Relaxed structures: BaCu4P2

Films of BaCu4P2 with (110) faces were cut to different thicknesses. Each has the bulk's composition, and bare surfaces. Indices refer to the conventional cell of the ordered crystal (C2/m). The in-plane lattice was held at the bulk's, and all atoms relaxed.

BaCu4P2 (C2/m), relaxed in r2SCAN+SOC (our DFT code):
{"group": "C2/m", "cell": {"a": 3.963, "b": 15.23, "c": 4.011, "beta": 90.01}, "sites": [["Ba", "2a", 0, 0, 0], ["Cu", "4g", 0, 0.3066, 0], ["Cu", "4h", 0, 0.2004, 0.5], ["P", "4h", 0, 0.3759, 0.5]]}

BaCu4P2 (started in C2/m), relaxed in LDA (SIESTA):
{"group": "Cmmm", "cell": {"a": 3.916, "b": 14.644, "c": 3.951}, "sites": [["Ba", "2a", 0, 0, 0], ["Cu", "4i", 0, 0.3053, 0], ["Cu", "4j", 0, 0.1984, 0.5], ["P", "4j", 0, 0.3807, 0.5]]}

The (110) surface of BaCu4P2 (C2/m), 3.8 Å film, relaxed in r2SCAN (our DFT code):
7
Lattice="4.0089 0.0016 0 -0.0031 7.8728 0 0 0 15.8765" pbc="T T F"
P 1.991 6.688 6.824
Cu 1.991 4.254 7.024
Cu 3.995 5.77 6.992
Ba 3.997 1.025 7.938
Cu 3.996 4.152 8.885
Cu 1.991 5.667 8.852
P 1.992 3.233 9.052

The (110) surface of BaCu4P2 (C2/m), 3.8 Å film, relaxed in PBEsol (our DFT code):
7
Lattice="3.9763 0.0012 0 -0.0037 7.7008 0 0 0 15.8765" pbc="T T F"
P 1.974 6.547 6.789
Cu 1.975 4.117 7.04
Cu 3.962 5.619 6.96
Ba 3.965 1.002 7.938
Cu 1.975 5.587 8.836
Cu 3.963 4.086 8.916
P 1.975 3.156 9.087

The (110) surface of BaCu4P2 (C2/m), 3.8 Å film, relaxed in r2SCAN+SOC (our DFT code):
7
Lattice="4.0107 0.0016 0 -0.0031 7.8688 0 0 0 15.8765" pbc="T T F"
P 1.991 6.684 6.824
Cu 1.992 4.251 7.024
Cu 3.997 5.767 6.991
Ba 3.999 1.024 7.938
Cu 3.998 4.15 8.885
Cu 1.992 5.665 8.853
P 1.993 3.231 9.052

The (110) surface of BaCu4P2 (C2/m), 3.8 Å film, relaxed in LDA (SIESTA):
7
Lattice="3.9506 0.0015 0 -0.003 7.5816 0 0 0 15.8765" pbc="T T F"
P 1.962 6.452 6.714
Cu 3.937 5.493 6.952
Cu 1.963 3.992 7.083
Ba 3.939 0.987 7.938
Cu 1.962 5.562 8.793
Cu 3.938 4.062 8.925
P 1.963 3.102 9.162

The (110) surface of BaCu4P2 (C2/m), 7.6 Å film, relaxed in r2SCAN (our DFT code):
14
Lattice="4.0089 0.0016 0 -0.0031 7.8728 0 0 0 19.6763" pbc="T T F"
P 1.985 6.581 6.521
Cu 3.99 5.721 6.75
Cu 1.986 4.441 7.34
Ba 3.992 0.941 7.857
Cu 1.985 6.26 8.867
Cu 3.99 4.384 9.027
P 1.986 3.192 9.136
P 1.984 7.752 10.541
Cu 3.989 6.562 10.649
Cu 1.986 4.683 10.809
Ba 3.991 2.132 11.819
Cu 1.985 6.503 12.337
Cu 3.99 5.224 12.926
P 1.986 4.363 13.156

The (110) surface of BaCu4P2 (C2/m), 7.6 Å film, relaxed in PBEsol (our DFT code):
14
Lattice="3.9763 0.0012 0 -0.0037 7.7008 0 0 0 19.6763" pbc="T T F"
P 1.968 6.306 6.493
Cu 3.957 5.511 6.951
Cu 1.969 4.172 7.4
Ba 3.959 0.905 7.802
Cu 1.968 6.081 8.831
Cu 3.957 4.235 9.157
P 1.97 3.024 9.267
P 1.968 7.681 10.409
Cu 3.956 6.471 10.519
Cu 1.969 4.623 10.845
Ba 3.958 2.1 11.874
Cu 1.968 6.532 12.277
Cu 3.957 5.194 12.726
P 1.969 4.398 13.183

The (110) surface of BaCu4P2 (C2/m), 7.6 Å film, relaxed in r2SCAN+SOC (our DFT code):
14
Lattice="4.0107 0.0016 0 -0.0031 7.8688 0 0 0 19.6763" pbc="T T F"
P 1.986 6.574 6.52
Cu 3.991 5.716 6.758
Cu 1.987 4.435 7.341
Ba 3.993 0.94 7.855
Cu 1.986 6.256 8.867
Cu 3.992 4.382 9.033
P 1.987 3.187 9.138
P 1.985 7.751 10.538
Cu 3.991 6.558 10.643
Cu 1.986 4.682 10.81
Ba 3.993 2.131 11.822
Cu 1.986 6.503 12.335
Cu 3.992 5.224 12.918
P 1.987 4.364 13.157

The (110) surface of BaCu4P2 (C2/m), 7.6 Å film, relaxed in LDA (SIESTA) (doubtful: this method may have relaxed the cell to another structure than the given one):
14
Lattice="3.9506 0.0015 0 -0.003 7.5816 0 0 0 19.6763" pbc="T T F"
P 1.956 5.762 6.459
Cu 3.932 5.28 7.341
Ba 3.934 0.886 7.585
Cu 1.957 3.798 7.72
Cu 1.956 5.958 8.804
Cu 3.932 4.071 9.451
P 1.958 2.654 9.61
P 1.958 0.304 10.066
Cu 3.931 6.47 10.226
Cu 1.957 4.582 10.873
Cu 1.956 6.741 11.956
Ba 3.933 2.074 12.091
Cu 3.932 5.26 12.335
P 1.957 4.777 13.218

The (110) surface of BaCu4P2 (C2/m), 11.4 Å film, relaxed in r2SCAN (our DFT code):
21
Lattice="4.0089 0.0015 0 -0.0032 7.8728 0 0 0 23.4761" pbc="T T F"
P 1.979 6.443 6.414
Cu 3.984 5.629 6.733
Cu 1.98 4.327 7.333
Ba 3.986 0.931 7.8
Cu 1.979 6.26 8.722
Cu 3.984 4.422 9.095
P 1.98 3.235 9.23
P 1.979 7.644 10.438
Cu 3.984 6.576 10.598
Cu 1.98 4.978 10.838
Ba 3.985 2.048 11.738
Cu 1.979 6.989 12.638
Cu 3.984 5.393 12.878
P 1.98 4.324 13.038
P 1.981 0.86 14.246
Cu 3.983 7.547 14.381
Cu 1.979 5.707 14.754
Ba 3.985 3.165 15.676
Cu 1.979 7.64 16.143
Cu 3.984 6.34 16.743
P 1.979 5.524 17.062

The (110) surface of BaCu4P2 (C2/m), 11.4 Å film, relaxed in PBEsol (our DFT code):
21
Lattice="3.9763 0.0012 0 -0.0037 7.7008 0 0 0 23.4761" pbc="T T F"
P 1.963 6.209 6.434
Cu 3.952 5.425 6.86
Cu 1.964 4.093 7.379
Ba 3.954 0.865 7.818
Cu 1.963 6.049 8.744
Cu 3.952 4.275 9.174
P 1.964 3.087 9.319
P 1.962 7.52 10.383
Cu 3.951 6.44 10.613
Cu 1.963 4.836 10.9
Ba 3.953 2.003 11.738
Cu 1.962 6.87 12.576
Cu 3.951 5.267 12.863
P 1.963 4.186 13.093
P 1.965 0.918 14.157
Cu 3.95 7.432 14.302
Cu 1.963 5.656 14.732
Ba 3.952 3.141 15.658
Cu 1.962 7.612 16.097
Cu 3.95 6.282 16.616
P 1.962 5.497 17.042

The (110) surface of BaCu4P2 (C2/m), 11.4 Å film, relaxed in r2SCAN+SOC (our DFT code):
21
Lattice="4.0107 0.0016 0 -0.0031 7.8688 0 0 0 23.4761" pbc="T T F"
P 1.98 6.44 6.413
Cu 3.986 5.627 6.737
Cu 1.981 4.324 7.334
Ba 3.988 0.932 7.8
Cu 1.98 6.257 8.722
Cu 3.986 4.42 9.096
P 1.981 3.235 9.232
P 1.98 7.642 10.436
Cu 3.985 6.576 10.599
Cu 1.981 4.977 10.84
Ba 3.987 2.047 11.738
Cu 1.98 6.984 12.636
Cu 3.986 5.387 12.877
P 1.981 4.319 13.04
P 1.982 0.858 14.244
Cu 3.985 7.542 14.38
Cu 1.98 5.704 14.754
Ba 3.987 3.162 15.676
Cu 1.98 7.637 16.142
Cu 3.986 6.336 16.739
P 1.981 5.522 17.063

The (110) surface of BaCu4P2 (C2/m), 11.4 Å film, relaxed in LDA (SIESTA):
21
Lattice="3.9506 0.0015 0 -0.003 7.5816 0 0 0 23.4761" pbc="T T F"
P 1.951 6.076 6.437
Cu 3.926 5.321 7.024
Cu 1.951 3.952 7.406
Ba 3.928 0.85 7.823
Cu 1.951 5.896 8.77
Cu 3.927 4.208 9.249
P 1.952 2.996 9.369
P 1.95 7.433 10.349
Cu 3.926 6.328 10.627
Cu 1.951 4.754 10.939
Ba 3.928 1.972 11.738
Cu 1.95 6.77 12.537
Cu 3.926 5.199 12.849
P 1.951 4.091 13.127
P 1.953 0.947 14.108
Cu 3.925 7.318 14.228
Cu 1.951 5.628 14.706
Ba 3.927 3.094 15.653
Cu 1.95 7.573 16.07
Cu 3.926 6.205 16.453
P 1.951 5.449 17.039
